Orthorhombic Ga5P2As2Sb from first principles

Ga5P2As2Sb was modelled from Al5P2As2Sb (Imm2; itself made from AlAs by substitution) by replacing Al by Ga.

How was it computed?
We optimised the atoms and lattice with plane-wave PBEsol in our DFT code, keeping the symmetry. We then ran the hybrid HSE06+D3(BJ) (our DFT code) on the result. For comparison we relaxed it with the machine-learned potential PET-MAD-S 1.6.

Computing times, on virtual CPUs of a shared Intel Xeon (Granite Rapids) server
Method | k-points | One run
PBEsol (our DFT code) | 7×7×7 | 5.1 min on 1 CPU
r2SCAN (VASP) | 7×7×7 | not given
HSE06+D3(BJ) (our DFT code) | 4×4×4 | 3.5 min on 4 CPUs
PET-MAD-S 1.6 | n/a | under 1 s on 1 CPU
One run is the wall time to compute the 10-atom cell from scratch, at fixed geometry with those k-points, plus any analysis of its bands, orbitals and charges, which differs between methods.

The formation energy's elemental references include orthorhombic P.

Where are the atoms?
Orthorhombic, Imm2 (No. 44), with a = 4.004 Å, b = 4.004 Å, c = 28.281 Å
Ga 2a (0, 0, 0.0030), 2a (0, 0, 0.5957), 2a (0, 0, 0.1955), 2a (0, 0, 0.7954), 2a (0, 0, 0.4104)
P 2b (0, 1/2, 0.0493), 2b (0, 1/2, 0.4567)
As 2b (1/2, 0, 0.1456), 2b (0, 1/2, 0.2455)
Sb 2b (1/2, 0, 0.3529)

What does the calculation predict?
Property | PBEsol | HSE06+D3(BJ) | PET-MAD-S 1.6
Band gap (eV) | 0.43 | 1.29 | n/a
Formation energy (eV/atom) | −0.279 | n/a | −0.400
Volume per atom (Å³) | 22.67 | n/a | 22.85
Bulk modulus (GPa) | 70 | n/a | 65

In PBEsol the gap is direct; the valence edge is mainly Sb p and As p; the conduction edge is mainly Ga s and P s.

What is known of its stability?
At 0 K, PBEsol finds no imaginary vibration at the zone centre.